NdNiCd4 (Cmcm)

The starting structure is that of CePdIn4 (Cmcm), with Ce replaced by Nd, Pd replaced by Ni, and In replaced by Cd.

VASP relaxed the atoms and the lattice in PBE, with PBE PAW potentials (Ni_pv, Cd, Nd_3), a 520 eV cutoff, Gaussian smearing of 0.1 eV and 7×7×4 k-points along the computed cell's own vectors. The spins are collinear and spin–orbit coupling is left out, so no moment has an orbital part. An atom's moment is the part within a sphere round it, so the atoms' moments needn't add up to the cell's.

Computing times, on virtual CPUs of a shared Intel Xeon server
Method | k-points | Work | Runs | Total CPU time
PBE (VASP) | 7×7×4 | 1 cell of 12 atoms, relaxed | 8 | 11 h
A total includes any relaxation, mostly from another method's geometry, and further runs for band edges, spin states, other properties or references, whose cells and meshes can differ.

The 4f electrons of Nd are frozen in the core, as in Nd³⁺, so no computed moment includes theirs. By Hund's rules the free ion has 3.27 μB, from spin and orbit together, and a crystal's field can lower that. The PBE formation energy is against the pure elements, each relaxed by the same method, and has no fitted corrections. In a test on known compounds, such values lay typically 0.05 eV per atom from measured enthalpies, and over 0.18 in one case of ten. It doesn't show whether the crystal is stable against other compounds.

The crystal is orthorhombic (Cmcm). Its 12-atom cell in POSCAR format:
NdNiCd4
1.0
2.1427 -8.1665 0
2.1427 8.1665 0
0 0 7.6753
Ni Cd Nd
2 8 2
Direct
0.2546 0.7454 0.25
0.7454 0.2546 0.75
0 0 0.5
0.8147 0.1853 0.4409
0.8147 0.1853 0.0591
0.4216 0.5784 0.25
0.1853 0.8147 0.9409
0.1853 0.8147 0.5591
0 0 0
0.5784 0.4216 0.75
0.3726 0.6274 0.75
0.6274 0.3726 0.25

Spin moments in μB, without the 4f electrons of Nd, in the same order of atoms:
PBE: 0.00 0.00 0.00 0.00 0.00 0.00 0.00 0.00 0.00 0.00 0.00 0.00

Net spin moment of the 12-atom cell, without the 4f electrons of Nd: PBE gives 0.00 μB
Formation energy: PBE gives −0.213 eV/atom
Volume: PBE gives 22.38 Å³ per atom

In PBE the state given has no atom with a moment of 0.1 μB or more, and no gap or one of under 0.1 eV. Its spins started with sizes of 1.5 μB on Ni. The crystal was first relaxed from a start with parallel spins, and two other patterns of signs were then tried at that geometry. Both ended with much the same moments as the first. An order that wasn't tried may lie lower. The relaxation kept the symmetry of the atoms and their starting spins. Any distortions of under 0.02 Å were then averaged out.